Relaxed structures: Pd2NiSi4

A uniaxial stress strained Pd2NiSi4 along [100]. Positive strain is tensile. Indices refer to the conventional cell of the ordered crystal (C2/m). On the hexagonal axes of the simpler crystal in which Ni and Pd aren't told apart, [100] is of the type <10-10>. The atoms and the rest of the lattice relaxed, so that the only stress is the imposed one.

Pd2NiSi4 (C2/m), relaxed in HSE06:
{"group": "C2/m", "cell": {"a": 6.407, "b": 3.689, "c": 8.948, "beta": 103.84}, "sites": [["Ni", "2a", 0, 0, 0], ["Pd", "4i", 0.0973, 0, 0.2884], ["Si", "4i", 0.1317, 0.5, 0.8943], ["Si", "4i", 0.1904, 0, 0.5742]]}

Pd2NiSi4 (C2/m), -1.6% uniaxial strain along [100], relaxed in r2SCAN:
{"group": "C2/m", "cell": {"a": 6.327, "b": 3.747, "c": 8.961, "beta": 103.98}, "sites": [["Ni", "2a", 0, 0, 0], ["Pd", "4i", 0.0956, 0, 0.2889], ["Si", "4i", 0.1268, 0.5, 0.8944], ["Si", "4i", 0.195, 0, 0.5748]]}

Pd2NiSi4 (C2/m), -1.6% uniaxial strain along [100], relaxed in PBEsol (doubtful: it relaxed to a cell whose proportions differ from the given one's by over 8%):
{"group": "C2/m", "cell": {"a": 6.305, "b": 3.748, "c": 8.886, "beta": 104.1}, "sites": [["Ni", "2a", 0, 0, 0], ["Pd", "4i", 0.0964, 0, 0.2893], ["Si", "4i", 0.1247, 0.5, 0.8901], ["Si", "4i", 0.1964, 0, 0.5784]]}

Pd2NiSi4 (C2/m), -1.6% uniaxial strain along [100], relaxed in HSE06:
{"group": "C2/m", "cell": {"a": 6.305, "b": 3.724, "c": 8.971, "beta": 103.8}, "sites": [["Ni", "2a", 0, 0, 0], ["Pd", "4i", 0.095, 0, 0.2876], ["Si", "4i", 0.1276, 0.5, 0.8938], ["Si", "4i", 0.1942, 0, 0.5733]]}

Pd2NiSi4 (C2/m), -0.8% uniaxial strain along [100], relaxed in r2SCAN:
{"group": "C2/m", "cell": {"a": 6.378, "b": 3.731, "c": 8.949, "beta": 103.96}, "sites": [["Ni", "2a", 0, 0, 0], ["Pd", "4i", 0.0959, 0, 0.2892], ["Si", "4i", 0.1292, 0.5, 0.8947], ["Si", "4i", 0.1935, 0, 0.5752]]}

Pd2NiSi4 (C2/m), -0.8% uniaxial strain along [100], relaxed in PBEsol (doubtful: it relaxed to a cell whose proportions differ from the given one's by over 8%):
{"group": "C2/m", "cell": {"a": 6.357, "b": 3.729, "c": 8.877, "beta": 104.05}, "sites": [["Ni", "2a", 0, 0, 0], ["Pd", "4i", 0.0965, 0, 0.2895], ["Si", "4i", 0.1272, 0.5, 0.8903], ["Si", "4i", 0.1949, 0, 0.5786]]}

Pd2NiSi4 (C2/m), -0.8% uniaxial strain along [100], relaxed in HSE06:
{"group": "C2/m", "cell": {"a": 6.356, "b": 3.707, "c": 8.96, "beta": 103.83}, "sites": [["Ni", "2a", 0, 0, 0], ["Pd", "4i", 0.0959, 0, 0.2881], ["Si", "4i", 0.1297, 0.5, 0.8942], ["Si", "4i", 0.1924, 0, 0.5739]]}

Pd2NiSi4 (C2/m), +0.8% uniaxial strain along [100], relaxed in r2SCAN:
{"group": "C2/m", "cell": {"a": 6.481, "b": 3.695, "c": 8.922, "beta": 103.81}, "sites": [["Ni", "2a", 0, 0, 0], ["Pd", "4i", 0.0971, 0, 0.2898], ["Si", "4i", 0.134, 0.5, 0.8953], ["Si", "4i", 0.1903, 0, 0.5759]]}

Pd2NiSi4 (C2/m), +0.8% uniaxial strain along [100], relaxed in PBEsol (doubtful: it relaxed to a cell whose proportions differ from the given one's by over 8%):
{"group": "C2/m", "cell": {"a": 6.459, "b": 3.689, "c": 8.854, "beta": 103.93}, "sites": [["Ni", "2a", 0, 0, 0], ["Pd", "4i", 0.0968, 0, 0.2899], ["Si", "4i", 0.1321, 0.5, 0.8906], ["Si", "4i", 0.1917, 0, 0.5792]]}

Pd2NiSi4 (C2/m), +0.8% uniaxial strain along [100], relaxed in HSE06:
{"group": "C2/m", "cell": {"a": 6.459, "b": 3.672, "c": 8.933, "beta": 103.85}, "sites": [["Ni", "2a", 0, 0, 0], ["Pd", "4i", 0.0981, 0, 0.2888], ["Si", "4i", 0.1339, 0.5, 0.8943], ["Si", "4i", 0.1888, 0, 0.5748]]}

Pd2NiSi4 (C2/m), +1.6% uniaxial strain along [100], relaxed in r2SCAN:
{"group": "C2/m", "cell": {"a": 6.533, "b": 3.677, "c": 8.907, "beta": 103.73}, "sites": [["Ni", "2a", 0, 0, 0], ["Pd", "4i", 0.0985, 0, 0.2901], ["Si", "4i", 0.1364, 0.5, 0.8954], ["Si", "4i", 0.1884, 0, 0.5763]]}

Pd2NiSi4 (C2/m), +1.6% uniaxial strain along [100], relaxed in PBEsol (doubtful: it relaxed to a cell whose proportions differ from the given one's by over 8%):
{"group": "C2/m", "cell": {"a": 6.51, "b": 3.669, "c": 8.842, "beta": 103.86}, "sites": [["Ni", "2a", 0, 0, 0], ["Pd", "4i", 0.0974, 0, 0.2902], ["Si", "4i", 0.1345, 0.5, 0.8906], ["Si", "4i", 0.19, 0, 0.5795]]}

Pd2NiSi4 (C2/m), +1.6% uniaxial strain along [100], relaxed in HSE06:
{"group": "C2/m", "cell": {"a": 6.51, "b": 3.65, "c": 8.918, "beta": 103.78}, "sites": [["Ni", "2a", 0, 0, 0], ["Pd", "4i", 0.1004, 0, 0.2891], ["Si", "4i", 0.1361, 0.5, 0.8937], ["Si", "4i", 0.1864, 0, 0.5753]]}

Pd2NiSi4 (C2/m), +1.6% uniaxial strain along [100], other dimensions held, relaxed in r2SCAN:
{"group": "C2/m", "cell": {"a": 6.532, "b": 3.713, "c": 8.943, "beta": 104.13}, "sites": [["Ni", "2a", 0, 0, 0], ["Pd", "4i", 0.0967, 0, 0.2906], ["Si", "4i", 0.1344, 0.5, 0.8962], ["Si", "4i", 0.1904, 0, 0.5765]]}

Pd2NiSi4 (C2/m), +1.6% uniaxial strain along [100], other dimensions held, relaxed in PBEsol (doubtful: it relaxed to a cell whose proportions differ from the given one's by over 8%):
{"group": "C2/m", "cell": {"a": 6.51, "b": 3.71, "c": 8.874, "beta": 104.21}, "sites": [["Ni", "2a", 0, 0, 0], ["Pd", "4i", 0.0965, 0, 0.2906], ["Si", "4i", 0.1325, 0.5, 0.8911], ["Si", "4i", 0.1918, 0, 0.58]]}

Pd2NiSi4 (C2/m), +1.6% uniaxial strain along [100], other dimensions held, relaxed in HSE06:
{"group": "C2/m", "cell": {"a": 6.51, "b": 3.691, "c": 8.958, "beta": 104.09}, "sites": [["Ni", "2a", 0, 0, 0], ["Pd", "4i", 0.098, 0, 0.2895], ["Si", "4i", 0.1344, 0.5, 0.895], ["Si", "4i", 0.1888, 0, 0.5754]]}
